Relaxed structures from a DFT study of As on O's site in BeO (P63mc)

They can include metastable forms and reference structures, such as a clean host or a free molecule. Learned potentials proposed many of the starting structures, and made any amorphous part.

A periodic cell (AsBe52O51, charge +5), relaxed in DD-RSH-CAM:
104
Lattice="6.7271 6.991 0 -2.6908 9.3213 0 4.0363 2.3303 8.741" pbc="T T T"
Be 5.334 6.095 0.027
Be -0.025 6.202 0.014
Be 2.661 6.21 0.016
Be -1.354 8.422 0.035
Be 1.307 8.511 0.019
Be 3.887 8.564 0.03
Be 2.673 10.868 0.025
Be 5.256 10.951 0.036
Be 1.358 13.199 0.016
Be 4.005 13.193 0.015
Be 1.368 3.955 0.05
Be 0.125 10.864 0.148
As -0.117 1.553 0.406
O 3.999 3.846 1.674
O 1.321 3.864 1.671
O -0.024 6.191 1.668
O 2.668 6.202 1.668
O 5.343 6.203 1.668
O -1.367 8.539 1.675
O 1.31 8.525 1.667
O 4.007 8.521 1.663
O 0.002 10.859 1.718
O 2.691 10.86 1.692
O 5.372 10.871 1.666
O 3.994 13.207 1.693
Be 2.671 12.401 2.144
Be 2.664 3.093 2.247
Be 3.97 5.39 2.187
Be 1.339 5.479 2.217
Be 0.009 7.702 2.217
Be 2.608 7.748 2.213
Be 1.392 10.053 2.218
Be 4.032 10.076 2.219
Be 5.341 12.471 2.204
Be 4.009 14.757 2.218
Be 5.016 7.563 2.357
Be -1.019 9.881 2.375
Be 6.706 10.478 2.369
O 4.013 5.44 3.845
O 5.358 7.74 3.848
O 2.667 7.756 3.848
O 1.308 10.049 3.835
O 4.042 10.049 3.836
O 2.677 3.109 3.878
O 1.318 5.424 3.852
O -0.026 7.743 3.851
O 8.071 7.758 3.858
O 6.711 10.103 3.859
O 5.356 12.416 3.853
O 4.024 14.761 3.861
O 2.668 12.405 3.99
Be 3.963 3.932 4.264
Be 2.674 10.658 4.311
Be 4.088 13.244 4.284
Be 1.334 3.895 4.425
Be 2.635 6.228 4.368
Be 5.373 6.196 4.384
Be 1.309 8.501 4.401
Be 4.005 8.519 4.42
Be 6.71 8.538 4.384
Be 0.004 10.871 4.415
Be 5.342 10.864 4.422
Be 6.707 13.19 4.403
Be 5.391 15.517 4.399
Be 2.671 12.259 5.603
O 2.671 10.778 5.948
O 2.641 6.218 6.026
O 5.364 6.193 6.045
O 1.316 8.527 6.045
O 4.02 8.521 6.045
O 6.713 8.536 6.024
O 9.421 8.561 6.048
O 5.354 10.869 6.046
O 5.397 15.556 6.029
O 4.13 3.9 6.106
O 8.082 10.869 6.058
O 3.939 13.193 6.077
O 6.682 13.189 6.053
Be 3.951 5.528 6.421
Be 2.676 3.092 6.52
Be 4.102 14.899 6.501
Be 2.656 7.782 6.567
Be 5.363 7.796 6.574
Be 8.063 7.79 6.561
Be 1.323 10.066 6.562
Be 4.025 10.069 6.566
Be 6.705 10.084 6.565
Be 5.389 12.385 6.605
Be 8.029 12.424 6.572
Be 6.726 14.74 6.578
Be 2.8 13.469 7.15
O 6.613 5.345 8.162
O 4.022 5.397 8.224
O 8.039 7.737 8.224
O 2.659 7.763 8.229
O 5.359 7.753 8.223
O 4 10.089 8.217
O 6.69 10.08 8.218
O 9.39 10.085 8.236
O 8.048 12.417 8.243
O 6.692 14.744 8.24
O 8.05 17.085 8.235
O 5.359 12.412 8.251
O 2.647 12.488 8.354

A periodic cell (AsBe52O51, charge +4, net moment 1 μB), relaxed in DD-RSH-CAM:
104
Lattice="6.7271 6.991 0 -2.6908 9.3213 0 4.0363 2.3303 8.741" pbc="T T T"
Be 1.34 3.967 0.002
Be 5.323 6.076 0.032
Be 2.668 6.215 0.009
Be -1.353 8.425 0.035
Be 1.319 8.519 0.013
Be 3.928 8.56 0.018
Be 2.687 10.864 0.016
Be 1.334 13.177 0.005
Be 4.011 13.175 0.012
Be 0.092 10.862 0.118
As 6.581 8.361 0.674
O 1.328 3.874 1.649
O 5.377 10.882 1.642
O 3.995 3.819 1.674
O 5.311 6.121 1.687
O -0.015 6.183 1.656
O 2.672 6.199 1.666
O -1.338 8.482 1.685
O 1.323 8.522 1.665
O 4.035 8.507 1.666
O -0.01 10.839 1.714
O 2.695 10.851 1.686
O 3.998 13.183 1.686
Be 2.659 3.08 2.233
Be 3.96 5.355 2.195
Be 1.34 5.462 2.2
Be 0.02 7.685 2.214
Be 2.621 7.745 2.205
Be 1.393 10.055 2.216
Be 4.045 10.081 2.207
Be 2.672 12.393 2.155
Be 5.347 12.451 2.191
Be 4.012 14.718 2.22
Be 6.709 10.441 2.308
Be 5.031 7.512 2.36
Be -1.023 9.847 2.375
O 1.316 5.418 3.84
O 5.362 7.735 3.843
O 2.672 7.763 3.835
O 1.318 10.063 3.84
O 4.04 10.062 3.832
O 6.716 10.095 3.826
O 5.362 12.414 3.846
O 2.675 3.102 3.873
O 4.006 5.429 3.851
O -0.014 7.742 3.853
O 8.078 7.745 3.86
O 4.032 14.75 3.852
O 2.669 12.407 4.006
Be 3.965 3.922 4.306
Be 2.678 10.715 4.332
Be 4.09 13.236 4.324
Be 1.336 3.887 4.412
Be 2.629 6.23 4.351
Be 5.384 6.189 4.379
Be 1.317 8.514 4.398
Be 4.008 8.529 4.407
Be 6.717 8.536 4.372
Be 0.006 10.874 4.421
Be 5.35 10.866 4.406
Be 6.709 13.186 4.398
Be 5.39 15.504 4.406
Be 2.696 12.322 5.728
O 5.387 6.224 5.997
O 2.611 6.258 5.986
O 1.312 8.548 6.041
O 4.022 8.534 6.033
O 6.722 8.55 6.01
O 2.675 10.806 5.976
O 5.361 10.874 6.036
O 6.683 13.19 6.047
O 5.388 15.542 6.031
O 4.095 3.918 6.105
O 9.418 8.568 6.059
O 8.083 10.872 6.054
O 3.964 13.217 6.065
Be 3.941 5.645 6.417
Be 2.683 3.107 6.548
Be 4.086 14.821 6.495
Be 2.649 7.804 6.56
Be 5.379 7.805 6.559
Be 8.057 7.777 6.56
Be 1.324 10.082 6.571
Be 4.029 10.083 6.563
Be 6.71 10.093 6.563
Be 5.364 12.405 6.595
Be 8.031 12.43 6.563
Be 6.721 14.742 6.574
Be 5.124 4.354 7.39
O 4.117 5.521 8.028
O 6.634 5.364 8.177
O 8.035 7.725 8.219
O 2.667 7.766 8.214
O 5.379 7.79 8.209
O 4.007 10.098 8.214
O 6.707 10.091 8.217
O 5.358 12.413 8.247
O 8.071 12.415 8.226
O 6.696 14.738 8.234
O 8.051 17.076 8.242
O 9.382 10.056 8.293
O 2.605 12.497 8.417
Be 4.019 8.536 8.739
Be 9.385 13.234 8.713

A periodic cell (AsBe52O51, charge +3, net moment 2 μB), relaxed in DD-RSH-CAM:
104
Lattice="6.7271 6.991 0 -2.6908 9.3213 0 4.0363 2.3303 8.741" pbc="T T T"
Be 0 6.195 0.003
Be 2.689 6.205 0.002
Be 1.336 8.525 0.016
Be 2.701 10.859 0.014
Be 1.351 13.181 0.015
Be 4.027 13.178 0.018
Be -1.354 8.437 0.074
Be 0.072 10.9 0.074
As 6.94 8.4 1.293
O 1.386 3.908 1.663
O 5.351 6.142 1.666
O 0.021 6.172 1.663
O 2.709 6.203 1.666
O -1.288 8.448 1.721
O 1.349 8.516 1.677
O 4.022 8.509 1.657
O 0.094 10.832 1.725
O 2.738 10.852 1.683
O 5.4 10.885 1.656
O 1.351 13.158 1.692
O 4.029 13.185 1.687
Be 2.717 3.084 2.234
Be 4.006 5.362 2.192
Be 1.39 5.466 2.199
Be 0.059 7.662 2.229
Be 2.655 7.748 2.203
Be 1.456 10.059 2.217
Be 4.069 10.075 2.206
Be 2.705 12.396 2.194
Be 5.369 12.451 2.197
Be 4.035 14.708 2.236
Be 5.038 7.529 2.319
Be 6.752 10.491 2.319
Be -0.885 9.802 2.451
O 1.353 5.418 3.844
O 5.383 7.734 3.83
O 2.702 7.75 3.847
O 4.056 10.068 3.845
O 6.738 10.089 3.83
O 5.395 12.405 3.844
O 2.697 3.083 3.88
O 4.039 5.413 3.86
O 0.019 7.731 3.87
O 8.13 7.711 3.916
O 1.366 10.058 3.855
O 4.05 14.739 3.86
O 2.688 12.407 3.954
Be 4.004 3.887 4.299
Be 1.352 3.884 4.395
Be 2.678 6.212 4.375
Be 5.407 6.181 4.394
Be 1.355 8.506 4.41
Be 4.028 8.532 4.41
Be 6.743 8.52 4.386
Be 0.044 10.845 4.428
Be 2.706 10.782 4.357
Be 5.367 10.861 4.408
Be 4.099 13.21 4.357
Be 6.74 13.176 4.404
Be 5.4 15.468 4.45
O 2.674 6.223 6.009
O 5.403 6.22 6.014
O 4.037 8.534 6.04
O 6.732 8.533 6.015
O 9.414 8.498 6.036
O 2.689 10.84 6.02
O 5.369 10.86 6.038
O 8.044 10.861 6.012
Be 2.731 12.383 5.997
O 4.047 13.189 6.021
O 6.723 13.181 6.047
O 4.043 3.862 6.145
O 1.341 8.531 6.051
O 5.377 15.494 6.064
Be 4.036 5.595 6.483
Be 9.27 9.995 6.494
Be 8.054 7.72 6.572
Be 2.679 7.776 6.574
Be 5.392 7.781 6.562
Be 1.343 10.064 6.583
Be 4.041 10.08 6.579
Be 6.699 10.082 6.567
Be 5.389 12.404 6.581
Be 8.06 12.422 6.565
Be 4.04 14.738 6.582
Be 6.731 14.73 6.589
Be 3.972 3.906 7.761
O 4.025 5.471 8.116
O 9.368 10.068 8.122
O 6.715 5.406 8.24
O 8.061 7.736 8.22
O 2.685 7.762 8.224
O 5.384 7.764 8.209
O 4.013 10.105 8.229
O 6.711 10.085 8.213
O 5.355 12.414 8.237
O 8.073 12.41 8.219
O 6.725 14.736 8.24
O 8.071 17.08 8.242
O 2.505 12.517 8.575
Be 5.398 6.234 8.721
Be 9.392 8.494 8.724
Be 8.042 10.864 8.723
Be 9.401 13.21 8.722

A periodic cell (AsBe52O51, charge +2, net moment 3 μB), relaxed in DD-RSH-CAM:
104
Lattice="6.7271 6.991 0 -2.6908 9.3213 0 4.0363 2.3303 8.741" pbc="T T T"
Be 2.701 10.878 0.002
Be 1.345 13.195 0.001
Be 4.03 13.21 0.002
As 6.729 8.544 1.484
O 1.364 3.936 1.669
O 4.023 3.856 1.664
O 0.009 6.202 1.657
O 2.7 6.227 1.663
O 5.328 6.173 1.668
O -1.306 8.502 1.663
O 1.329 8.543 1.657
O 3.981 8.532 1.661
O 0.06 10.85 1.669
O 2.722 10.878 1.661
O 5.374 10.941 1.662
O 4.018 13.229 1.661
Be 2.703 3.097 2.213
Be 3.994 5.366 2.195
Be 1.38 5.495 2.192
Be 0.032 7.707 2.197
Be 2.623 7.774 2.193
Be 1.429 10.093 2.192
Be 4.04 10.111 2.209
Be 2.692 12.427 2.196
Be 5.345 12.501 2.192
Be 4.027 14.754 2.209
Be 4.982 7.542 2.362
Be -0.947 9.862 2.367
Be 6.726 10.56 2.364
O 1.347 5.443 3.835
O 0.004 7.762 3.845
O 2.688 7.769 3.837
O 1.355 10.091 3.836
O 4.044 10.098 3.845
O 5.383 12.436 3.837
O 4.037 14.761 3.845
O 2.697 3.106 3.869
O 4.031 5.422 3.858
O 5.339 7.744 3.872
O 8.114 7.74 3.877
O 6.728 10.146 3.873
O 2.686 12.431 3.861
Be 1.364 3.91 4.404
Be 4.042 3.878 4.368
Be 2.679 6.225 4.373
Be 5.392 6.186 4.403
Be 1.345 8.54 4.387
Be 6.727 8.545 4.381
Be 4.006 8.563 4.417
Be 0.033 10.873 4.403
Be 2.695 10.864 4.367
Be 5.352 10.897 4.417
Be 4.046 13.208 4.368
Be 6.73 13.206 4.387
Be 5.384 15.496 4.418
O 2.678 6.235 6.007
O 5.398 6.222 6.017
O 1.34 8.548 6.028
O 4.032 8.545 6.038
O 6.73 8.547 6.01
O 9.415 8.525 6.018
O 2.697 10.854 6.004
O 5.372 10.88 6.037
O 8.059 10.884 6.018
O 4.06 13.206 6.005
O 6.734 13.207 6.028
O 5.381 15.521 6.04
O 4.038 3.883 6.135
Be 4.033 5.548 6.483
Be 9.327 10.043 6.489
Be 2.79 12.37 6.477
Be 8.063 7.747 6.559
Be 2.678 7.786 6.564
Be 5.388 7.782 6.556
Be 1.348 10.088 6.56
Be 4.041 10.088 6.566
Be 6.71 10.1 6.556
Be 5.403 12.431 6.564
Be 8.068 12.441 6.56
Be 4.045 14.751 6.565
Be 6.732 14.755 6.574
Be 4.041 3.883 7.909
O 4.037 5.483 8.12
O 9.38 10.075 8.123
O 2.734 12.403 8.119
O 6.72 5.427 8.219
O 2.686 7.778 8.211
O 5.387 7.772 8.204
O 8.065 7.757 8.209
O 4.04 10.093 8.209
O 6.723 10.095 8.203
O 5.395 12.428 8.213
O 8.084 12.427 8.215
O 6.728 14.758 8.222
O 8.07 17.098 8.217
Be 5.395 6.234 8.718
Be 4.039 8.544 8.733
Be 6.727 8.545 8.735
Be 9.401 8.522 8.718
Be 2.703 10.853 8.718
Be 5.382 10.872 8.733
Be 8.048 10.876 8.716
Be 4.064 13.199 8.72
Be 9.408 13.231 8.718

A periodic cell (AsBe52O51, charge +1, net moment 2 μB), relaxed in DD-RSH-CAM:
104
Lattice="6.7271 6.991 0 -2.6908 9.3213 0 4.0363 2.3303 8.741" pbc="T T T"
Be 2.7 10.877 0.007
Be 1.343 13.195 0.003
Be 4.03 13.216 0.006
As 6.755 8.559 1.595
O 1.363 3.94 1.66
O 4.019 3.857 1.66
O 0.02 6.192 1.655
O 2.696 6.222 1.659
O 5.318 6.172 1.664
O -1.269 8.422 1.657
O 1.336 8.535 1.654
O 3.956 8.534 1.659
O 0.084 10.841 1.661
O 2.712 10.879 1.659
O 5.319 11.013 1.656
O 4.004 13.242 1.659
Be 2.69 3.084 2.2
Be 3.993 5.371 2.192
Be 1.372 5.471 2.192
Be 0.04 7.698 2.197
Be 2.626 7.77 2.192
Be 1.412 10.09 2.19
Be 4.042 10.122 2.197
Be 2.687 12.429 2.189
Be 5.34 12.513 2.191
Be 4.035 14.765 2.197
Be 5.004 7.572 2.339
Be -1.051 9.862 2.288
Be 6.66 10.473 2.299
O 1.35 5.445 3.84
O 2.688 7.769 3.841
O 1.363 10.088 3.839
O 4.046 10.101 3.843
O 5.381 12.449 3.843
O 4.039 14.767 3.842
O 2.692 3.099 3.858
O 4.03 5.422 3.854
O 5.336 7.746 3.876
O 8.125 7.727 3.887
O 0.013 7.756 3.852
O 6.721 10.161 3.886
O 2.688 12.431 3.853
Be 1.355 3.906 4.39
Be 4.037 3.874 4.37
Be 2.681 6.223 4.372
Be 5.391 6.189 4.394
Be 1.345 8.541 4.387
Be 4.01 8.564 4.41
Be 6.738 8.55 4.371
Be 0.028 10.862 4.39
Be 2.697 10.866 4.364
Be 5.361 10.902 4.41
Be 4.044 13.215 4.366
Be 6.732 13.206 4.388
Be 5.393 15.504 4.412
O 2.682 6.234 6.006
O 5.399 6.22 6.013
O 1.343 8.549 6.032
O 4.035 8.548 6.034
O 6.732 8.548 6.011
O 9.421 8.531 6.019
O 2.699 10.856 6.002
O 5.375 10.882 6.037
O 8.067 10.885 6.019
O 4.058 13.209 6.004
O 6.737 13.205 6.033
O 5.384 15.521 6.044
O 4.039 3.884 6.092
Be 2.629 3.069 6.495
Be 4.036 5.521 6.489
Be 2.77 12.384 6.483
Be 2.684 7.784 6.564
Be 5.39 7.778 6.554
Be 8.069 7.754 6.556
Be 1.35 10.094 6.56
Be 4.042 10.092 6.565
Be 6.719 10.101 6.553
Be 5.4 12.432 6.564
Be 8.075 12.437 6.562
Be 4.043 14.752 6.565
Be 6.733 14.756 6.573
Be 4.05 3.886 8.078
O 4.039 5.493 8.115
O 9.386 10.078 8.134
O 2.746 12.398 8.11
O 6.722 5.426 8.217
O 2.687 7.786 8.206
O 5.39 7.772 8.2
O 8.068 7.758 8.207
O 4.047 10.09 8.202
O 6.727 10.095 8.201
O 5.401 12.425 8.209
O 8.085 12.428 8.216
O 6.729 14.758 8.219
O 8.072 17.101 8.215
Be 5.39 6.231 8.728
Be 4.043 8.544 8.737
Be 6.729 8.545 8.735
Be 9.406 8.531 8.728
Be 2.709 10.851 8.736
Be 5.385 10.87 8.735
Be 8.057 10.877 8.728
Be 4.064 13.193 8.732
Be 9.408 13.236 8.737

A periodic cell (AsBe52O51, net moment 1 μB), relaxed in DD-RSH-CAM:
104
Lattice="6.7271 6.991 0 -2.6908 9.3213 0 4.0363 2.3303 8.741" pbc="T T T"
Be 2.702 10.873 0.004
Be 4.029 13.219 0.003
O 0.016 6.199 1.649
O 2.688 6.218 1.649
O 1.343 8.531 1.647
As 6.76 8.564 1.596
O 1.354 3.942 1.656
O 4.014 3.857 1.651
O 5.317 6.173 1.659
O -1.269 8.427 1.659
O 3.962 8.528 1.657
O 0.075 10.836 1.658
O 2.709 10.874 1.653
O 5.32 11.01 1.658
O 4.005 13.241 1.653
Be 2.673 3.079 2.191
Be 3.997 5.381 2.181
Be 1.363 5.461 2.183
Be 0.036 7.707 2.191
Be 2.639 7.766 2.185
Be 1.398 10.088 2.183
Be 4.049 10.113 2.191
Be 2.684 12.428 2.18
Be 5.343 12.504 2.186
Be 4.033 14.775 2.189
Be -1.095 9.877 2.326
Be 6.653 10.424 2.327
Be 5.059 7.598 2.351
O 2.679 3.091 3.842
O 1.35 5.449 3.835
O 4.023 5.421 3.836
O 2.68 7.77 3.839
O 1.368 10.086 3.834
O 4.048 10.098 3.842
O 2.69 12.427 3.831
O 5.374 12.456 3.842
O 4.035 14.77 3.838
O 0.014 7.749 3.853
O 5.311 7.732 3.909
O 8.149 7.706 3.931
O 6.714 10.193 3.928
Be 6.739 8.551 4.324
Be 1.351 3.91 4.394
Be 4.028 3.87 4.357
Be 2.681 6.221 4.364
Be 5.38 6.189 4.396
Be 1.343 8.54 4.382
Be 4.008 8.556 4.412
Be 0.03 10.856 4.395
Be 2.699 10.865 4.357
Be 5.361 10.909 4.416
Be 4.037 13.219 4.36
Be 6.731 13.203 4.383
Be 5.396 15.501 4.42
O 4.036 3.882 6.004
O 2.678 6.233 5.994
O 5.398 6.214 6.008
O 1.34 8.547 6.029
O 4.027 8.55 6.037
O 6.73 8.547 6.006
O 9.428 8.53 6.016
O 2.694 10.854 5.99
O 5.366 10.886 6.043
O 8.069 10.892 6.015
O 4.054 13.211 5.992
O 6.733 13.202 6.031
O 5.382 15.512 6.051
Be 2.658 3.086 6.493
Be 4.033 5.483 6.485
Be 5.388 7.773 6.545
Be 8.069 7.759 6.546
Be 6.723 10.099 6.543
Be 2.734 12.402 6.477
Be 2.683 7.777 6.562
Be 1.349 10.099 6.556
Be 4.033 10.098 6.564
Be 5.388 12.433 6.563
Be 8.078 12.434 6.558
Be 4.034 14.746 6.562
Be 6.73 14.753 6.572
O 4.032 5.513 8.071
O 9.359 10.063 8.087
O 2.759 12.386 8.066
O 6.715 5.421 8.213
O 2.681 7.787 8.203
O 5.386 7.773 8.195
O 8.062 7.753 8.201
O 4.043 10.09 8.201
O 6.723 10.094 8.196
O 5.4 12.426 8.207
O 8.085 12.427 8.211
O 6.728 14.757 8.217
O 8.07 17.101 8.21
Be 4.041 3.884 8.333
Be 5.367 6.219 8.717
Be 4.039 8.545 8.732
Be 6.724 8.542 8.728
Be 9.402 8.548 8.716
Be 2.704 10.873 8.729
Be 5.384 10.868 8.729
Be 8.073 10.865 8.716
Be 4.04 13.181 8.724
Be 9.423 13.224 8.729
Be 5.37 15.522 8.738

A periodic cell (AsBe52O51, charge -1), relaxed in DD-RSH-CAM:
104
Lattice="6.7271 6.991 0 -2.6908 9.3213 0 4.0363 2.3303 8.741" pbc="T T T"
Be -1.337 8.559 0.003
Be -0.002 10.853 0.006
Be 2.709 10.871 0.012
Be 5.4 10.885 0.004
Be 1.332 13.195 0.006
Be 4.033 13.223 0.012
O 2.687 6.233 1.649
As 6.726 8.543 1.641
O 4.014 3.844 1.654
O 1.396 4.005 1.654
O 5.278 6.114 1.654
O 0.017 6.212 1.651
O -1.267 8.442 1.658
O 1.335 8.531 1.651
O 3.909 8.532 1.653
O 0.14 10.834 1.659
O 2.737 10.877 1.656
O 5.346 11.016 1.657
O 4.014 13.245 1.656
Be 2.661 3.069 2.182
Be 3.988 5.373 2.182
Be 1.372 5.486 2.184
Be 0.027 7.722 2.191
Be 2.64 7.771 2.186
Be 1.427 10.087 2.183
Be 4.084 10.092 2.184
Be 2.692 12.429 2.177
Be 5.351 12.504 2.185
Be 4.02 14.803 2.182
Be 5.117 7.619 2.294
Be -1.083 9.942 2.301
Be 6.728 10.404 2.297
O 2.682 3.091 3.845
O 4.012 5.413 3.842
O 1.35 5.46 3.841
O 2.67 7.77 3.847
O 1.381 10.085 3.839
O 4.056 10.098 3.845
O 2.694 12.427 3.833
O 5.376 12.463 3.844
O 4.032 14.774 3.84
O 5.277 7.713 3.933
O 8.173 7.7 3.937
O 0.014 7.751 3.856
O 6.723 10.218 3.934
Be 6.727 8.546 4.232
Be 1.353 3.914 4.395
Be 4.027 3.869 4.358
Be 2.681 6.224 4.368
Be 5.368 6.194 4.393
Be 1.344 8.541 4.386
Be 4.009 8.547 4.409
Be 0.033 10.857 4.396
Be 2.709 10.864 4.356
Be 5.37 10.909 4.408
Be 4.038 13.225 4.358
Be 6.733 13.208 4.386
Be 5.395 15.508 4.414
O 4.038 3.881 6.001
O 2.679 6.234 6
O 5.398 6.208 6.015
O 1.338 8.548 6.036
O 6.73 8.548 5.997
O 9.433 8.53 6.017
O 4.022 8.554 6.044
O 2.695 10.857 5.992
O 5.366 10.889 6.043
O 8.074 10.897 6.016
O 4.054 13.213 5.994
O 6.734 13.205 6.036
O 5.381 15.512 6.053
Be 2.661 3.088 6.5
Be 4.035 5.477 6.495
Be 5.393 7.776 6.536
Be 8.061 7.765 6.54
Be 6.725 10.092 6.536
Be 2.728 12.407 6.486
Be 2.685 7.777 6.569
Be 1.349 10.103 6.564
Be 4.033 10.101 6.568
Be 5.387 12.433 6.568
Be 8.081 12.433 6.566
Be 4.032 14.748 6.569
Be 6.728 14.756 6.578
O 4.033 5.512 8.074
O 9.355 10.06 8.079
O 2.759 12.388 8.069
O 6.717 5.422 8.217
O 2.683 7.789 8.207
O 5.384 7.777 8.19
O 8.056 7.751 8.196
O 4.043 10.095 8.203
O 6.719 10.094 8.19
O 5.404 12.427 8.207
O 8.088 12.43 8.214
O 6.73 14.758 8.221
O 8.071 17.102 8.214
Be 4.039 3.883 8.402
Be 5.366 6.216 8.738
Be 4.041 8.549 8.734
Be 6.722 8.546 8.727
Be 9.398 8.554 8.738
Be 5.387 10.87 8.734
Be 8.078 10.861 8.737
